Crystal record: TaV2W3 (Amm2)

This crystal was modelled from TaNb2W3 (Amm2; itself made from Nb by substitution) by replacing Nb by V.

How was it computed?
r2SCAN: meta-GGA DFT (our DFT code), gave the structure
HSE06: hybrid DFT (our DFT code), relaxed for itself

Computing times, on virtual CPUs of a shared AMD EPYC server
Method | k-points | One run
r2SCAN (our DFT code) | 8×9×9 | 74 s on 1 CPU
MS-PBEl (VASP) | 8×9×9 | not given
r2SCAN+SOC (our DFT code) | 8×9×9 | 2.3 min on 2 CPUs
HSE06 (our DFT code) | 7×7×7 | 72 s on 4 CPUs
One run is the wall time to compute the 6-atom cell from scratch, at fixed geometry with those k-points, plus any analysis of its bands, orbitals and charges, which differs between methods.

The plasma energy is the unscreened one, from the bands' slopes on the Fermi surface, which was sampled on a fine grid of its own, and not on the k-mesh. It is not the plasmon's energy, which is shifted by transitions between bands. Among metals that have been measured, Drude fits to optical data mostly come within 10% of such values for simple and noble metals. They are up to about 40% lower for transition metals and their compounds, and lower still for strongly correlated ones. The mean over directions is a root mean square. Spin-orbit coupling can matter with Ta and W: in tests on metals with 5d elements, it lowered the plasma energy by 5% typically and 17% at most. The resistivity is only the part that phonons cause in a perfect, ordered crystal, by the Boltzmann equation with harmonic phonons and no thermal expansion. In tests, half of 74 compounds measured 1.1 to 2 times r2SCAN's value, or 1.2 to 2.1 times PBEsol's, in part from their defects. A quarter measured more, carbides often several times as much, and a few about a third less than was computed. Spin-orbit coupling is left out, and can matter with Ta or W: in tests with Ta, W, Re, Ir and Pt, leaving it out put the resistivity 4 to 36% low. The mean over directions is the inverse of the mean conductivity, and is near a polycrystal's value. HSE06 tends to make a metal's bands too wide and its moments too large, so a GGA is often nearer to measurement.

Where are the atoms?
The crystal is orthorhombic, Amm2 (No. 38), with a = 4.453 Å, b = 4.394 Å, c = 9.415 Å. Its sites are V 2a (0, 0, 0.668), 2b (1/2, 0, 0.837); Ta 2b (1/2, 0, 0.166); W 2a (0, 0, 0.997), 2b (1/2, 0, 0.497), 2a (0, 0, 0.335).

What does the calculation predict?
Property | r2SCAN | HSE06
Formation energy (eV/atom) | −0.055 | −0.052
Volume per atom (Å³) | 15.35 | 15.23
Resistivity from phonons at 300 K (mean over directions), in μΩ cm | 11.3 | n/a
Drude plasma energy (mean over directions), in eV | 6.34 | n/a

It has no band gap in r2SCAN, and the states at the Fermi level are mainly V d and W d. It has none in HSE06 either.

What is known of its stability?
At 0 K, r2SCAN finds no imaginary vibration in a supercell of 162 atoms, though HSE06 finds almost no stiffness against one strain.